Relaxed structures: MgSiO3

In MgSiO3, a fraction x of the Mg atoms was replaced by Zn. Every composition used one cell of 10 atoms with 2 of these sites, and the atoms and the lattice relaxed.

MgZnSi2O6 (Cm), relaxed in PBEsol (VASP):
{"group": "Cm", "cell": {"a": 12.04, "b": 2.833, "c": 5.813, "beta": 105.83}, "sites": [["Mg", "2a", 0.4122, 0.5, 0.2117], ["O", "2a", 0.0198, 0.5, 0.2601], ["O", "2a", 0.1762, 0, 0.1375], ["O", "2a", 0.1803, 0, 0.5566], ["O", "2a", 0.3171, 0.5, 0.4461], ["O", "2a", 0.3291, 0.5, 0.866], ["O", "2a", 0.4789, 0, 0.7206], ["Si", "2a", 0.1615, 0.5, 0.319], ["Si", "2a", 0.3368, 0, 0.6833], ["Zn", "2a", 0.0881, 0, 0.799]]}

ZnSiO3 (C2/m), relaxed in PBEsol (VASP):
{"group": "C2/m", "cell": {"a": 12.194, "b": 2.822, "c": 5.728, "beta": 105.41}, "sites": [["O", "4i", 0.0229, 0.5, 0.2723], ["O", "4i", 0.1724, 0, 0.1325], ["O", "4i", 0.1826, 0, 0.5576], ["Si", "4i", 0.1629, 0.5, 0.3162], ["Zn", "4i", 0.0853, 0, 0.7895]]}
